Relaxed structures: TiPt4S10

One point defect at a time was put into TiPt4S10: S vacancy (site 1 of 5); S vacancy (site 4 of 5). The perfect cell has 45 atoms. Its lattice was held, and the atoms relaxed.

TiPt4S10 (P-3m1), relaxed in r2SCAN+D3(BJ):
{"group": "P-3m1", "cell": {"a": 3.524, "c": 26.333}, "sites": [["Pt", "2c", 0, 0, 0.2056], ["Pt", "2c", 0, 0, 0.4018], ["S", "2d", "1/3", "2/3", 0.0515], ["S", "2d", "1/3", "2/3", 0.2525], ["S", "2d", "1/3", "2/3", 0.4488], ["S", "2d", "1/3", "2/3", 0.6452], ["S", "2d", "1/3", "2/3", 0.8416], ["Ti", "1a", 0, 0, 0]]}

TiPt4S10 (P-3m1), relaxed in rVV10:
{"group": "P-3m1", "cell": {"a": 3.593, "c": 26.033}, "sites": [["Pt", "2c", 0, 0, 0.2062], ["Pt", "2c", 0, 0, 0.402], ["S", "2d", "1/3", "2/3", 0.0524], ["S", "2d", "1/3", "2/3", 0.2543], ["S", "2d", "1/3", "2/3", 0.4503], ["S", "2d", "1/3", "2/3", 0.6464], ["S", "2d", "1/3", "2/3", 0.8423], ["Ti", "1a", 0, 0, 0]]}

TiPt4S10 (P-3m1), relaxed in r2SCAN+rVV10:
{"group": "P-3m1", "cell": {"a": 3.526, "c": 26.531}, "sites": [["Pt", "2c", 0, 0, 0.2055], ["Pt", "2c", 0, 0, 0.4018], ["S", "2d", "1/3", "2/3", 0.0513], ["S", "2d", "1/3", "2/3", 0.2522], ["S", "2d", "1/3", "2/3", 0.4485], ["S", "2d", "1/3", "2/3", 0.645], ["S", "2d", "1/3", "2/3", 0.8414], ["Ti", "1a", 0, 0, 0]]}

A neutral S vacancy (site 1 of 5) in TiPt4S10 (P-3m1), 45-atom cell, relaxed in r2SCAN+D3(BJ):
{"group": "P31m", "cell": {"a": 6.104, "c": 26.333}, "sites": [["Pt", "3c", 0, 0.3333, 0.4023], ["Pt", "3c", 0, 0.3333, 0.5983], ["Pt", "3c", 0, 0.3334, 0.2061], ["Pt", "3c", 0, 0.3335, 0.7936], ["S", "1a", 0, 0, 0.159], ["S", "1a", 0, 0, 0.3553], ["S", "1a", 0, 0, 0.5513], ["S", "1a", 0, 0, 0.7469], ["S", "2b", "1/3", "2/3", 0.1587], ["S", "2b", "1/3", "2/3", 0.3553], ["S", "2b", "1/3", "2/3", 0.5513], ["S", "2b", "1/3", "2/3", 0.7467], ["S", "2b", "1/3", "2/3", 0.9469], ["S", "3c", 0, 0.6667, 0.4493], ["S", "3c", 0, 0.6667, 0.6453], ["S", "3c", 0, 0.6668, 0.2529], ["S", "3c", 0, 0.6683, 0.8409], ["S", "3c", 0, 0.7022, 0.0491], ["Ti", "3c", 0, 0.3928, 0.0029]]}

A neutral S vacancy (site 1 of 5) in TiPt4S10 (P-3m1), 45-atom cell, relaxed in rVV10:
{"group": "P31m", "cell": {"a": 6.223, "c": 26.033}, "sites": [["Pt", "3c", 0, 0.3333, 0.4023], ["Pt", "3c", 0, 0.3333, 0.5978], ["Pt", "3c", 0, 0.3335, 0.2069], ["Pt", "3c", 0, 0.3336, 0.7932], ["S", "1a", 0, 0, 0.1586], ["S", "1a", 0, 0, 0.354], ["S", "1a", 0, 0, 0.5495], ["S", "1a", 0, 0, 0.7453], ["S", "2b", "1/3", "2/3", 0.1582], ["S", "2b", "1/3", "2/3", 0.3539], ["S", "2b", "1/3", "2/3", 0.5495], ["S", "2b", "1/3", "2/3", 0.745], ["S", "2b", "1/3", "2/3", 0.9461], ["S", "3c", 0, 0.6667, 0.4506], ["S", "3c", 0, 0.6668, 0.6462], ["S", "3c", 0, 0.6668, 0.255], ["S", "3c", 0, 0.6688, 0.8419], ["S", "3c", 0, 0.7031, 0.0496], ["Ti", "3c", 0, 0.3946, 0.003]]}

A neutral S vacancy (site 4 of 5) in TiPt4S10 (P-3m1), 45-atom cell, relaxed in r2SCAN+D3(BJ):
{"group": "P31m", "cell": {"a": 6.104, "c": 26.333}, "sites": [["Pt", "3c", 0, 0.6662, 0.3979], ["Pt", "3c", 0, 0.6667, 0.5971], ["Pt", "3c", 0, "2/3", 0.796], ["Pt", "3c", 0, 0.674, 0.2047], ["S", "1a", 0, 0, 0.0555], ["S", "1a", 0, 0, 0.4446], ["S", "1a", 0, 0, 0.6441], ["S", "1a", 0, 0, 0.8432], ["S", "2b", "1/3", "2/3", 0.0547], ["S", "2b", "1/3", "2/3", 0.252], ["S", "2b", "1/3", "2/3", 0.445], ["S", "2b", "1/3", "2/3", 0.6441], ["S", "2b", "1/3", "2/3", 0.8432], ["S", "3c", 0, 0.3286, 0.1601], ["S", "3c", 0, 0.3312, 0.3506], ["S", "3c", 0, 0.3328, 0.9518], ["S", "3c", 0, 0.3333, 0.55], ["S", "3c", 0, 0.3333, 0.749], ["Ti", "3c", 0, 0.6658, 0.0031]]}

A neutral S vacancy (site 4 of 5) in TiPt4S10 (P-3m1), 45-atom cell, relaxed in rVV10:
{"group": "P31m", "cell": {"a": 6.223, "c": 26.033}, "sites": [["Pt", "3c", 0, 0.6661, 0.3991], ["Pt", "3c", 0, 0.6667, 0.597], ["Pt", "3c", 0, 0.6667, 0.795], ["Pt", "3c", 0, 0.6743, 0.2052], ["S", "1a", 0, 0, 0.0561], ["S", "1a", 0, 0, 0.447], ["S", "1a", 0, 0, 0.6454], ["S", "1a", 0, 0, 0.8436], ["S", "2b", "1/3", "2/3", 0.0551], ["S", "2b", "1/3", "2/3", 0.2537], ["S", "2b", "1/3", "2/3", 0.4475], ["S", "2b", "1/3", "2/3", 0.6454], ["S", "2b", "1/3", "2/3", 0.8436], ["S", "3c", 0, 0.3267, 0.1592], ["S", "3c", 0, 0.3312, 0.3505], ["S", "3c", 0, 0.3325, 0.9505], ["S", "3c", 0, 0.3333, 0.5486], ["S", "3c", 0, 0.3333, 0.7467], ["Ti", "3c", 0, 0.6649, 0.0026]]}

A neutral S vacancy (site 4 of 5) in TiPt4S10 (P-3m1), 45-atom cell, relaxed in r2SCAN+rVV10:
{"group": "P31m", "cell": {"a": 6.106, "c": 26.531}, "sites": [["Pt", "3c", 0, 0.6662, 0.3977], ["Pt", "3c", 0, 0.6667, 0.597], ["Pt", "3c", 0, 0.6667, 0.7959], ["Pt", "3c", 0, 0.6739, 0.2049], ["S", "1a", 0, 0, 0.0552], ["S", "1a", 0, 0, 0.4442], ["S", "1a", 0, 0, 0.6438], ["S", "1a", 0, 0, 0.8429], ["S", "2b", "1/3", "2/3", 0.0545], ["S", "2b", "1/3", "2/3", 0.2519], ["S", "2b", "1/3", "2/3", 0.4447], ["S", "2b", "1/3", "2/3", 0.6438], ["S", "2b", "1/3", "2/3", 0.8429], ["S", "3c", 0, 0.3285, 0.1605], ["S", "3c", 0, 0.3311, 0.3508], ["S", "3c", 0, 0.333, 0.952], ["S", "3c", 0, 0.3333, 0.5502], ["S", "3c", 0, 0.3333, 0.7492], ["Ti", "3c", 0, 0.6662, 0.0032]]}
